Relaxed structures: CuGaSe2

In CuGaSe2, one Cu atom in 10 was replaced by V or W. All runs used one cell of 40 atoms, in which the atoms and the lattice relaxed.

V substituting for Cu in CuGaSe2 (I-42d), 1 in 10, spin-polarized, relaxed in r2SCAN:
{"group": "I-4", "cell": {"a": 12.646, "c": 11.059}, "sites": [["Cu", "2c", 0, 0.5, 0.25], ["Cu", "8g", 0.0988, 0.1996, 0.7508], ["Cu", "8g", 0.1025, 0.7028, 0.5024], ["Ga", "2b", 0, 0, 0.5], ["Ga", "2d", 0, 0.5, 0.75], ["Ga", "8g", 0.1003, 0.2028, 0.2498], ["Ga", "8g", 0.1009, 0.6928, 0.9978], ["Se", "8g", 0.0435, 0.3502, 0.3759], ["Se", "8g", 0.0502, 0.8503, 0.627], ["Se", "8g", 0.0524, 0.35, 0.8741], ["Se", "8g", 0.0532, 0.8425, 0.1249], ["Se", "8g", 0.2476, 0.2489, 0.6252], ["V", "2a", 0, 0, 0]]}

V substituting for Cu in CuGaSe2 (I-42d), 1 in 10, spin-polarized, relaxed in PBEsol:
{"group": "I-4", "cell": {"a": 12.547, "c": 11.051}, "sites": [["Cu", "2c", 0, 0.5, 0.25], ["Cu", "8g", 0.0986, 0.1989, 0.7513], ["Cu", "8g", 0.1025, 0.7026, 0.5023], ["Ga", "2b", 0, 0, 0.5], ["Ga", "2d", 0, 0.5, 0.75], ["Ga", "8g", 0.1004, 0.2027, 0.2499], ["Ga", "8g", 0.1012, 0.6926, 0.9971], ["Se", "8g", 0.0416, 0.3512, 0.3757], ["Se", "8g", 0.0492, 0.8484, 0.6268], ["Se", "8g", 0.0537, 0.8456, 0.1234], ["Se", "8g", 0.0544, 0.3489, 0.874], ["Se", "8g", 0.2465, 0.2466, 0.6258], ["V", "2a", 0, 0, 0]]}

V substituting for Cu in CuGaSe2 (I-42d), 1 in 10, spin-polarized, relaxed in r2SCAN+D3(BJ)-ATM:
{"group": "I-4", "cell": {"a": 12.595, "c": 11.009}, "sites": [["Cu", "2c", 0, 0.5, 0.25], ["Cu", "8g", 0.0988, 0.1994, 0.751], ["Cu", "8g", 0.1026, 0.703, 0.5025], ["Ga", "2b", 0, 0, 0.5], ["Ga", "2d", 0, 0.5, 0.75], ["Ga", "8g", 0.1003, 0.2029, 0.2496], ["Ga", "8g", 0.1009, 0.6926, 0.9977], ["Se", "8g", 0.0432, 0.3502, 0.3759], ["Se", "8g", 0.0502, 0.8503, 0.6272], ["Se", "8g", 0.0526, 0.35, 0.8741], ["Se", "8g", 0.0532, 0.8424, 0.1247], ["Se", "8g", 0.2474, 0.2488, 0.6253], ["V", "2a", 0, 0, 0]]}

V substituting for Cu in CuGaSe2 (I-42d), 1 in 10, spin-polarized, relaxed in HSE06:
{"group": "I-4", "cell": {"a": 12.743, "c": 11.022}, "sites": [["Cu", "2c", 0, 0.5, 0.25], ["Cu", "8g", 0.099, 0.1996, 0.7508], ["Cu", "8g", 0.1028, 0.7031, 0.5023], ["Ga", "2b", 0, 0, 0.5], ["Ga", "2d", 0, 0.5, 0.75], ["Ga", "8g", 0.0994, 0.2026, 0.2488], ["Ga", "8g", 0.1005, 0.6934, 0.9985], ["Se", "8g", 0.0457, 0.3489, 0.3761], ["Se", "8g", 0.0502, 0.3512, 0.8742], ["Se", "8g", 0.0514, 0.8527, 0.6273], ["Se", "8g", 0.0523, 0.8405, 0.1247], ["Se", "8g", 0.2485, 0.7489, 0.8748], ["V", "2a", 0, 0, 0]]}

W substituting for Cu in CuGaSe2 (I-42d), 1 in 10, relaxed in r2SCAN:
{"group": "I-4", "cell": {"a": 12.593, "c": 11.222}, "sites": [["Cu", "2c", 0, 0.5, 0.25], ["Cu", "8g", 0.0979, 0.1998, 0.7495], ["Cu", "8g", 0.1014, 0.6999, 0.5003], ["Ga", "2b", 0, 0, 0.5], ["Ga", "2d", 0, 0.5, 0.75], ["Ga", "8g", 0.1006, 0.2024, 0.2551], ["Ga", "8g", 0.1018, 0.6961, 0.9947], ["Se", "8g", 0.0462, 0.3532, 0.3771], ["Se", "8g", 0.0491, 0.8484, 0.6234], ["Se", "8g", 0.0516, 0.8514, 0.124], ["Se", "8g", 0.0526, 0.3493, 0.8733], ["Se", "8g", 0.2465, 0.7511, 0.3719], ["W", "2a", 0, 0, 0]]}

W substituting for Cu in CuGaSe2 (I-42d), 1 in 10, relaxed in PBEsol:
{"group": "I-4", "cell": {"a": 12.511, "c": 11.193}, "sites": [["Cu", "2c", 0, 0.5, 0.25], ["Cu", "8g", 0.0977, 0.1998, 0.7495], ["Cu", "8g", 0.1015, 0.6999, 0.5006], ["Ga", "2b", 0, 0, 0.5], ["Ga", "2d", 0, 0.5, 0.75], ["Ga", "8g", 0.1005, 0.2026, 0.2554], ["Ga", "8g", 0.1022, 0.6957, 0.9941], ["Se", "8g", 0.0441, 0.3544, 0.3774], ["Se", "8g", 0.0482, 0.8467, 0.6233], ["Se", "8g", 0.0527, 0.8528, 0.1238], ["Se", "8g", 0.0545, 0.3484, 0.8732], ["Se", "8g", 0.2442, 0.7519, 0.3715], ["W", "2a", 0, 0, 0]]}

W substituting for Cu in CuGaSe2 (I-42d), 1 in 10, relaxed in r2SCAN+D3(BJ)-ATM:
{"group": "I-4", "cell": {"a": 12.54, "c": 11.165}, "sites": [["Cu", "2c", 0, 0.5, 0.25], ["Cu", "8g", 0.098, 0.1996, 0.7494], ["Cu", "8g", 0.1017, 0.7002, 0.5007], ["Ga", "2b", 0, 0, 0.5], ["Ga", "2d", 0, 0.5, 0.75], ["Ga", "8g", 0.1004, 0.2028, 0.2549], ["Ga", "8g", 0.1017, 0.6959, 0.9948], ["Se", "8g", 0.0458, 0.3533, 0.3773], ["Se", "8g", 0.0493, 0.8485, 0.6238], ["Se", "8g", 0.0518, 0.8509, 0.1241], ["Se", "8g", 0.0528, 0.3492, 0.8732], ["Se", "8g", 0.2467, 0.7511, 0.3721], ["W", "2a", 0, 0, 0]]}

W substituting for Cu in CuGaSe2 (I-42d), 1 in 10, relaxed in HSE06:
{"group": "I-4", "cell": {"a": 12.676, "c": 11.234}, "sites": [["Cu", "2c", 0, 0.5, 0.25], ["Cu", "8g", 0.0981, 0.2001, 0.7495], ["Cu", "8g", 0.1008, 0.6999, 0.5002], ["Ga", "2b", 0, 0, 0.5], ["Ga", "2d", 0, 0.5, 0.75], ["Ga", "8g", 0.1008, 0.202, 0.2546], ["Ga", "8g", 0.1016, 0.6967, 0.9946], ["Se", "8g", 0.049, 0.352, 0.3768], ["Se", "8g", 0.05, 0.8504, 0.6238], ["Se", "8g", 0.05, 0.8503, 0.1231], ["Se", "8g", 0.0507, 0.3504, 0.8734], ["Se", "8g", 0.2487, 0.7499, 0.3722], ["W", "2a", 0, 0, 0]]}
